Relaxed structures: MgTaPd6

One point defect at a time was put into MgTaPd6: Pd vacancy (next to 4 Mg and 8 Pd); Ta vacancy. The perfect cell has 32 atoms. Its lattice was held, and the atoms relaxed.

A neutral Pd vacancy (next to 4 Mg and 8 Pd) in MgTaPd6 (P4/mmm), 32-atom cell, relaxed in r2SCAN:
{"group": "I4/mmm", "cell": {"a": 7.882, "c": 15.65}, "sites": [["Mg", "8h", 0.2468, 0.2468, 0], ["Pd", "2b", 0, 0, 0.5], ["Pd", "4c", 0, 0.5, 0], ["Pd", "4d", 0, 0.5, 0.25], ["Pd", "4e", 0, 0, 0.2488], ["Pd", "16n", 0, 0.2495, 0.3715], ["Pd", "16n", 0, 0.2501, 0.1284], ["Ta", "8f", 0.25, 0.25, 0.25]]}

A neutral Pd vacancy (next to 4 Mg and 8 Pd) in MgTaPd6 (P4/mmm), 32-atom cell, relaxed in PBEsol:
{"group": "I4/mmm", "cell": {"a": 7.836, "c": 15.539}, "sites": [["Mg", "8h", 0.2458, 0.2458, 0.5], ["Pd", "2a", 0, 0, 0], ["Pd", "4c", 0, 0.5, 0], ["Pd", "4d", 0, 0.5, 0.25], ["Pd", "4e", 0, 0, 0.2509], ["Pd", "16n", 0, 0.2497, 0.128], ["Pd", "16n", 0, 0.2501, 0.3716], ["Ta", "8f", 0.25, 0.25, 0.25]]}

A neutral Ta vacancy in MgTaPd6 (P4/mmm), 32-atom cell, relaxed in r2SCAN:
{"group": "I4/mmm", "cell": {"a": 7.882, "c": 15.65}, "sites": [["Mg", "4d", 0, 0.5, 0.25], ["Mg", "4e", 0, 0, 0.2483], ["Pd", "8f", 0.25, 0.25, 0.25], ["Pd", "8h", 0.249, 0.249, 0.5], ["Pd", "16n", 0, 0.2491, 0.3784], ["Pd", "16n", 0, 0.252, 0.1214], ["Ta", "2b", 0, 0, 0.5], ["Ta", "4c", 0, 0.5, 0]]}

A neutral Ta vacancy in MgTaPd6 (P4/mmm), 32-atom cell, relaxed in PBEsol:
{"group": "I4/mmm", "cell": {"a": 7.836, "c": 15.539}, "sites": [["Mg", "4d", 0, 0.5, 0.25], ["Mg", "4e", 0, 0, 0.2484], ["Pd", "8f", 0.25, 0.25, 0.25], ["Pd", "8h", 0.2493, 0.2493, 0.5], ["Pd", "16n", 0, 0.2494, 0.3781], ["Pd", "16n", 0, 0.2508, 0.1213], ["Ta", "2b", 0, 0, 0.5], ["Ta", "4c", 0, 0.5, 0]]}
